Computed properties of PbSiC3 (R-3m)

PbSiC3 was derived from GeSiC3 (R-3m; itself made from C by substitution) by replacing Ge by Pb.

How was it computed?
Our DFT code relaxed the cell in r2SCAN+rVV10, with our DFT code's soft PAW datasets, plane waves to 500 eV, Gaussian smearing of 0.1 eV. A copy was also relaxed with rVV10 (our DFT code).

Computing times, on virtual CPUs of a shared AMD EPYC server
Method | k-points | One run
r2SCAN+rVV10 (our DFT code) | 12×12×12 | 2 min on 1 CPU
rVV10 (our DFT code) | 12×12×12 | 76 s on 1 CPU
r2SCAN-L (VASP) | 12×12×12 | not given
SCAN (VASP) | 12×12×12 | not given
HSE06 (our DFT code) | 11×11×11 | 40 s on 16 CPUs
One run is the wall time to compute the 10-atom cell from scratch, at fixed geometry with those k-points, plus any analysis of its bands, orbitals and charges, which differs between methods.

An atom moved by 0.8 Å as the cell relaxed, so its bonds may not be those that it was built with. The cell's proportions changed by 37% as it relaxed. A machine-learned potential finds that this structure, once disturbed, distorts and gains at least 214 meV per atom. The formation energy's elemental references include diamond-cubic C. The density of states is a broadened average over interpolated bands, and can be 20% or more from the value at the Fermi level itself.

Where are the atoms?
The crystal is trigonal (R-3m). Its primitive cell in POSCAR format:
PbSiC3
1.0
1.5745 2.7271 0
-1.5745 2.7271 0
0 -1.8181 17.9503
C Si Pb
6 2 2
Direct
0.8017 0.8017 0.4051
0.3667 0.3667 0.1001
0.6333 0.6333 0.8999
0.1983 0.1983 0.5949
0.1736 0.1736 0.5207
0.8264 0.8264 0.4793
0.0333 0.0333 0.0998
0.9667 0.9667 0.9002
0.4415 0.4415 0.3246
0.5585 0.5585 0.6754

What is known of its stability?
At 0 K, r2SCAN+rVV10 finds it unstable, with imaginary vibration at the zone centre (down to 489i cm⁻¹). In r2SCAN+rVV10 it is unstable against its elements.

What does the calculation predict?
Formation energy (eV/atom): r2SCAN+rVV10 gives 0.986, rVV10 gives 0.958
Volume per atom (Å³): r2SCAN+rVV10 gives 15.41, rVV10 gives 15.85
Density of states at E_F (states/eV per atom): r2SCAN+rVV10 gives 0.11, rVV10 gives 0.13
Highest phonon at Γ (cm⁻¹): r2SCAN+rVV10 gives 1550, rVV10 gives 1525

It has no band gap in r2SCAN+rVV10, and the states at the Fermi level are mainly C p and Pb p. It has none in HSE06 either.